Relaxed structures: PtTe

In PtTe, one Pt atom in 14 was replaced by Cr, Ta or W. All runs used one cell of 28 atoms, in which the atoms and the lattice relaxed.

Cr substituting for Pt in PtTe (R-3m), 1 in 14, spin-polarized, relaxed in r2SCAN+rVV10:
{"group": "R3", "cell": {"a": 10.513, "c": 20.164}, "sites": [["Cr", "3a", 0, 0, 0.7131], ["Pt", "3a", 0, 0, 0.4413], ["Pt", "9b", 0.0466, 0.2378, 0.1071], ["Pt", "9b", 0.0477, 0.2376, 0.3679], ["Pt", "9b", 0.1373, 0.7145, 0.4412], ["Pt", "9b", 0.1431, 0.7131, 0.7006], ["Te", "3a", 0, 0, 0.1681], ["Te", "3a", 0, 0, 0.9721], ["Te", "9b", 0.0465, 0.2329, 0.6409], ["Te", "9b", 0.0465, 0.2354, 0.8332], ["Te", "9b", 0.1434, 0.7144, 0.9736], ["Te", "9b", 0.1499, 0.7207, 0.1705]]}

Cr substituting for Pt in PtTe (R-3m), 1 in 14, spin-polarized, relaxed in rVV10:
{"group": "R3", "cell": {"a": 10.712, "c": 20.6}, "sites": [["Cr", "3a", 0, 0, 0.2854], ["Pt", "3a", 0, 0, 0.5587], ["Pt", "9b", 0.0468, 0.8096, 0.9663], ["Pt", "9b", 0.0477, 0.806, 0.2262], ["Pt", "9b", 0.1422, 0.4286, 0.5594], ["Pt", "9b", 0.1435, 0.4286, 0.2992], ["Te", "3a", 0, 0, 0.0283], ["Te", "3a", 0, 0, 0.8315], ["Te", "9b", 0.0485, 0.8105, 0.6939], ["Te", "9b", 0.0526, 0.8153, 0.4961], ["Te", "9b", 0.1441, 0.4304, 0.8324], ["Te", "9b", 0.1505, 0.4382, 0.0251]]}

Ta substituting for Pt in PtTe (R-3m), 1 in 14, relaxed in r2SCAN+rVV10:
{"group": "R3", "cell": {"a": 10.525, "c": 20.304}, "sites": [["Pt", "3a", 0, 0, 0.4404], ["Pt", "9b", 0.0475, 0.2378, 0.1059], ["Pt", "9b", 0.0487, 0.2387, 0.3672], ["Pt", "9b", 0.1373, 0.7154, 0.44], ["Pt", "9b", 0.1424, 0.7133, 0.7002], ["Ta", "3a", 0, 0, 0.7256], ["Te", "3a", 0, 0, 0.1668], ["Te", "3a", 0, 0, 0.9722], ["Te", "9b", 0.0469, 0.231, 0.6395], ["Te", "9b", 0.0487, 0.2408, 0.8346], ["Te", "9b", 0.1446, 0.7156, 0.9737], ["Te", "9b", 0.1537, 0.7236, 0.1707]]}

Ta substituting for Pt in PtTe (R-3m), 1 in 14, relaxed in rVV10:
{"group": "R3", "cell": {"a": 10.737, "c": 20.709}, "sites": [["Pt", "3a", 0, 0, 0.5593], ["Pt", "9b", 0.0464, 0.8088, 0.9667], ["Pt", "9b", 0.0486, 0.8049, 0.227], ["Pt", "9b", 0.1428, 0.4288, 0.5605], ["Pt", "9b", 0.1435, 0.428, 0.2998], ["Ta", "3a", 0, 0, 0.2741], ["Te", "3a", 0, 0, 0.0283], ["Te", "3a", 0, 0, 0.8326], ["Te", "9b", 0.0492, 0.8116, 0.6938], ["Te", "9b", 0.0568, 0.8202, 0.4956], ["Te", "9b", 0.1413, 0.4258, 0.8313], ["Te", "9b", 0.1502, 0.4368, 0.0273]]}

W substituting for Pt in PtTe (R-3m), 1 in 14, relaxed in r2SCAN+rVV10:
{"group": "R3", "cell": {"a": 10.512, "c": 20.262}, "sites": [["Pt", "3a", 0, 0, 0.1542], ["Pt", "9b", 0.0468, 0.2386, 0.8199], ["Pt", "9b", 0.0499, 0.2389, 0.0809], ["Pt", "9b", 0.1363, 0.7146, 0.1535], ["Pt", "9b", 0.1421, 0.7126, 0.4142], ["Te", "3a", 0, 0, 0.6856], ["Te", "3a", 0, 0, 0.8805], ["Te", "9b", 0.0466, 0.2264, 0.3566], ["Te", "9b", 0.0477, 0.2395, 0.5493], ["Te", "9b", 0.1457, 0.7172, 0.6867], ["Te", "9b", 0.1515, 0.7217, 0.8847], ["W", "3a", 0, 0, 0.4427]]}

W substituting for Pt in PtTe (R-3m), 1 in 14, relaxed in rVV10:
{"group": "R3", "cell": {"a": 10.721, "c": 20.678}, "sites": [["Pt", "3a", 0, 0, 0.5597], ["Pt", "9b", 0.046, 0.8087, 0.9669], ["Pt", "9b", 0.0479, 0.804, 0.2278], ["Pt", "9b", 0.1417, 0.4281, 0.5607], ["Pt", "9b", 0.1443, 0.4279, 0.3003], ["Te", "3a", 0, 0, 0.0291], ["Te", "3a", 0, 0, 0.8331], ["Te", "9b", 0.0507, 0.8125, 0.6949], ["Te", "9b", 0.0545, 0.8177, 0.4958], ["Te", "9b", 0.1414, 0.4268, 0.831], ["Te", "9b", 0.1541, 0.4411, 0.0247], ["W", "3a", 0, 0, 0.2716]]}
